Relaxed structures: KYS2

In KYS2, one S atom in 26 was replaced by P or Cl. All runs used one cell of 52 atoms, in which the atoms and the lattice relaxed.

KYS2 (R-3m), relaxed in r2SCAN:
{"group": "R-3m", "cell": {"a": 4.043, "c": 21.946}, "sites": [["K", "3b", 0, 0, 0.5], ["S", "6c", 0, 0, 0.2657], ["Y", "3a", 0, 0, 0]]}

P substituting for S in KYS2 (R-3m), 1 in 26, spin-polarized, relaxed in r2SCAN:
{"group": "R3", "cell": {"a": 14.576, "c": 22.027}, "sites": [["K", "3a", 0, 0, 0.4999], ["K", "9b", 0.0239, 0.4352, 0.1662], ["K", "9b", 0.0519, 0.8697, 0.8352], ["K", "9b", 0.1023, 0.7436, 0.1664], ["K", "9b", 0.1794, 0.0515, 0.1665], ["P", "3a", 0, 0, 0.7375], ["S", "3a", 0, 0, 0.2659], ["S", "9b", 0.0262, 0.4363, 0.4005], ["S", "9b", 0.0266, 0.4361, 0.932], ["S", "9b", 0.0513, 0.8717, 0.0677], ["S", "9b", 0.0516, 0.871, 0.5982], ["S", "9b", 0.103, 0.7434, 0.9329], ["S", "9b", 0.1031, 0.7437, 0.4004], ["S", "9b", 0.1795, 0.0512, 0.401], ["S", "9b", 0.1796, 0.0512, 0.9331], ["Y", "3a", 0, 0, 0.0001], ["Y", "9b", 0.0258, 0.436, 0.6669], ["Y", "9b", 0.0513, 0.8719, 0.3336], ["Y", "9b", 0.1025, 0.7438, 0.6667], ["Y", "9b", 0.1799, 0.0514, 0.665]]}

P substituting for S in KYS2 (R-3m), 1 in 26, spin-polarized, relaxed in PBE:
{"group": "R3", "cell": {"a": 14.61, "c": 22.164}, "sites": [["K", "3a", 0, 0, 0.5001], ["K", "9b", 0.0254, 0.5897, 0.1669], ["K", "9b", 0.0516, 0.1795, 0.8335], ["K", "9b", 0.1019, 0.3573, 0.1671], ["K", "9b", 0.1813, 0.1297, 0.1651], ["P", "3a", 0, 0, 0.2634], ["S", "3a", 0, 0, 0.7337], ["S", "9b", 0.0259, 0.5897, 0.9333], ["S", "9b", 0.0262, 0.5899, 0.4001], ["S", "9b", 0.0512, 0.1796, 0.0664], ["S", "9b", 0.0512, 0.1795, 0.5994], ["S", "9b", 0.1027, 0.3598, 0.4009], ["S", "9b", 0.103, 0.3595, 0.9332], ["S", "9b", 0.1796, 0.1283, 0.9327], ["S", "9b", 0.1807, 0.1291, 0.4014], ["Y", "3a", 0, 0, 0.9998], ["Y", "9b", 0.0254, 0.5895, 0.6666], ["Y", "9b", 0.0513, 0.1797, 0.3348], ["Y", "9b", 0.1027, 0.3591, 0.6664], ["Y", "9b", 0.1794, 0.1281, 0.6665]]}

Cl substituting for S in KYS2 (R-3m), 1 in 26, relaxed in r2SCAN:
{"group": "R3", "cell": {"a": 14.56, "c": 21.939}, "sites": [["Cl", "3a", 0, 0, 0.2633], ["K", "3a", 0, 0, 0.5], ["K", "9b", 0.0258, 0.5905, 0.167], ["K", "9b", 0.0517, 0.179, 0.8337], ["K", "9b", 0.1031, 0.3594, 0.1668], ["K", "9b", 0.1829, 0.1304, 0.1648], ["S", "3a", 0, 0, 0.7344], ["S", "9b", 0.0261, 0.5906, 0.401], ["S", "9b", 0.0275, 0.5894, 0.9321], ["S", "9b", 0.0514, 0.1797, 0.0681], ["S", "9b", 0.0515, 0.1797, 0.5984], ["S", "9b", 0.1031, 0.3613, 0.4024], ["S", "9b", 0.1031, 0.361, 0.9322], ["S", "9b", 0.1771, 0.1265, 0.4], ["S", "9b", 0.1794, 0.1287, 0.9319], ["Y", "3a", 0, 0, 0], ["Y", "9b", 0.0252, 0.5893, 0.6665], ["Y", "9b", 0.0538, 0.1887, 0.3368], ["Y", "9b", 0.1044, 0.3596, 0.6662], ["Y", "9b", 0.178, 0.1279, 0.6662]]}

Cl substituting for S in KYS2 (R-3m), 1 in 26, relaxed in PBE:
{"group": "R3", "cell": {"a": 14.597, "c": 22.083}, "sites": [["Cl", "3a", 0, 0, 0.7366], ["K", "3a", 0, 0, 0.5001], ["K", "9b", 0.026, 0.4364, 0.1664], ["K", "9b", 0.0526, 0.8693, 0.8355], ["K", "9b", 0.1021, 0.7429, 0.1663], ["K", "9b", 0.1789, 0.0517, 0.1663], ["S", "3a", 0, 0, 0.266], ["S", "9b", 0.0275, 0.4363, 0.4007], ["S", "9b", 0.0281, 0.4365, 0.9314], ["S", "9b", 0.0505, 0.8735, 0.6004], ["S", "9b", 0.0507, 0.8713, 0.0676], ["S", "9b", 0.1022, 0.7427, 0.9327], ["S", "9b", 0.1047, 0.744, 0.4008], ["S", "9b", 0.1797, 0.0515, 0.4013], ["S", "9b", 0.1797, 0.0513, 0.9322], ["Y", "3a", 0, 0, 0.9999], ["Y", "9b", 0.0264, 0.4381, 0.6671], ["Y", "9b", 0.05, 0.8721, 0.3339], ["Y", "9b", 0.1027, 0.7441, 0.6668], ["Y", "9b", 0.1893, 0.054, 0.6631]]}
